Relaxed structures: AlB4N5

In AlB4N5, every N atom was replaced by P, As or Sb. Each began in the structure of AlB4N5, and the atoms and the lattice relaxed within its symmetry.

AlB4P5 (Imm2), relaxed in PBEsol (VASP):
{"group": "Imm2", "cell": {"a": 3.296, "b": 16.776, "c": 4.73}, "sites": [["Al", "2a", 0, 0, 0.0032], ["B", "4d", 0, 0.2063, 0.004], ["B", "4d", 0, 0.3923, 0.0004], ["P", "2b", 0, 0.5, 0.1786], ["P", "4d", 0, 0.1159, 0.2674], ["P", "4d", 0, 0.2997, 0.2623]]}

AlB4As5 (Imm2), relaxed in r2SCAN (VASP):
{"group": "Imm2", "cell": {"a": 3.488, "b": 17.661, "c": 4.988}, "sites": [["Al", "2a", 0, 0, 0.9997], ["As", "2b", 0, 0.5, 0.1875], ["As", "4d", 0, 0.1136, 0.2647], ["As", "4d", 0, 0.2998, 0.2619], ["B", "4d", 0, 0.2055, 0.005], ["B", "4d", 0, 0.393, 0.9999]]}

AlB4As5 (Imm2), relaxed in PBEsol (VASP):
{"group": "Imm2", "cell": {"a": 3.478, "b": 17.636, "c": 4.977}, "sites": [["Al", "2a", 0, 0, 0.999], ["As", "2b", 0, 0.5, 0.8157], ["As", "4d", 0, 0.1143, 0.7345], ["As", "4d", 0, 0.2999, 0.7376], ["B", "4d", 0, 0.2059, 0.9956], ["B", "4d", 0, 0.3929, 0.9999]]}

AlB4Sb5 (Imm2), relaxed in r2SCAN (VASP):
{"group": "Imm2", "cell": {"a": 3.825, "b": 19.349, "c": 5.459}, "sites": [["Al", "2a", 0, 0, 0.0005], ["B", "4d", 0, 0.2058, 0.004], ["B", "4d", 0, 0.3929, 0.9999], ["Sb", "2b", 0, 0.5, 0.1901], ["Sb", "4d", 0, 0.1131, 0.2637], ["Sb", "4d", 0, 0.2998, 0.2621]]}

AlB4Sb5 (Imm2), relaxed in PBEsol (VASP):
{"group": "Imm2", "cell": {"a": 3.801, "b": 19.278, "c": 5.432}, "sites": [["Al", "2a", 0, 0, 0.9977], ["B", "4d", 0, 0.2062, 0.9965], ["B", "4d", 0, 0.3928, 0.9998], ["Sb", "2b", 0, 0.5, 0.8135], ["Sb", "4d", 0, 0.1138, 0.7357], ["Sb", "4d", 0, 0.2999, 0.7374]]}
